Monoclinic Sr2VOF6 from first principles

The starting structure is that of Ba2TiOF6 (Cc), with Ti replaced by V, and Ba replaced by Sr.

Method
VASP relaxed the atoms and the lattice in PBE+U, with PBE PAW potentials (O, F, V_pv, Sr_sv), a 520 eV cutoff, Gaussian smearing of 0.05 eV, U = 3.25 eV on V d and 4×4×4 k-points along the computed cell's own vectors. r2SCAN was run once at that geometry, with no U, from the same starting spins. The spins are collinear and spin–orbit coupling is left out, so no moment has an orbital part. An atom's moment is the part within a sphere round it, so the atoms' moments needn't add up to the cell's. In a test, such moments on V to Ni lay typically 0.2 to 0.4 μB from measured ordered moments. In a test, a search of spin orders like the one below ended with antiparallel spins for three in four known antiferromagnets, and with parallel ones for seven in eight ferromagnets.

Computing times, on virtual CPUs of a shared server
Method | k-points | Work | Runs | Total CPU time
PBE+U (VASP) | 4×4×4 | 1 cell of 20 atoms, relaxed | 3 | 2.8 h
r2SCAN (VASP) | 4×4×4 | 1 cell of 20 atoms, fixed geometry | 1 | 1.9 h
A total includes any relaxation, mostly from another method's geometry, and further runs for band edges, spin states, other properties or references, whose cells and meshes can differ.

The PBE+U formation energy is against the pure elements, each relaxed by the same method but with no U on V. It includes the fitted corrections of Wang et al. (2021) that the Materials Project uses: −0.687 eV for each O, −0.462 eV for each F and −1.700 eV for each V. In a test on known compounds, such values lay typically 0.05 eV per atom from measured enthalpies, and over 0.18 in one case of ten. It doesn't show whether the crystal is stable against other compounds.

Structure
The crystal is monoclinic, Cc (No. 9), with a = 11.140 Å, b = 8.872 Å, c = 6.943 Å, β = 125.1°. These and the sites are of the conventional cell, and the computed one has 20 atoms.

Element | Site | Position | Spin moment in PBE+U (μB) | Spin moment in r2SCAN (μB)
O | 4a | 0.1649, 0.5721, 0.1363 | −0.08 | −0.10
F | 4a | 0.1139, 0.0344, 0.8852 | 0.00 | 0.00
F | 4a | 0.4821, 0.0984, 0.2418 | 0.01 | 0.01
F | 4a | 0.2793, 0.3248, 0.0622 | 0.01 | 0.01
F | 4a | 0.0754, 0.3095, 0.2256 | 0.01 | 0.01
F | 4a | 0.3572, 0.5953, 0.0131 | 0.00 | 0.01
F | 4a | 0.3097, 0.1452, 0.7254 | 0.00 | 0.00
V | 4a | 0.1714, 0.4944, 0.4078 | 1.03 | 1.02
Sr | 4a | 0.2970, 0.1193, 0.3462 | 0.00 | 0.00
Sr | 4a | 0.4982, 0.6695, 0.4995 | 0.00 | 0.00

Results
Net spin moment of the 20-atom cell: PBE+U gives 2.00 μB, r2SCAN gives 2.00 μB
Formation energy: PBE+U gives −3.683 eV/atom
Volume: PBE+U gives 14.03 Å³ per atom

In PBE+U the state given has parallel spins, and a gap at the computed k-points. Its spins started with sizes of 3 μB on V. The crystal was first relaxed from a start with parallel spins, and one other pattern of signs was then tried at that geometry. The first state is the one given. The other had antiparallel spins that cancel, and lay within 1 meV per atom of V of it, above or below. So small a difference leaves the true order open. The relaxation kept the symmetry of the atoms and their starting spins. Any distortions of under 0.02 Å were then averaged out.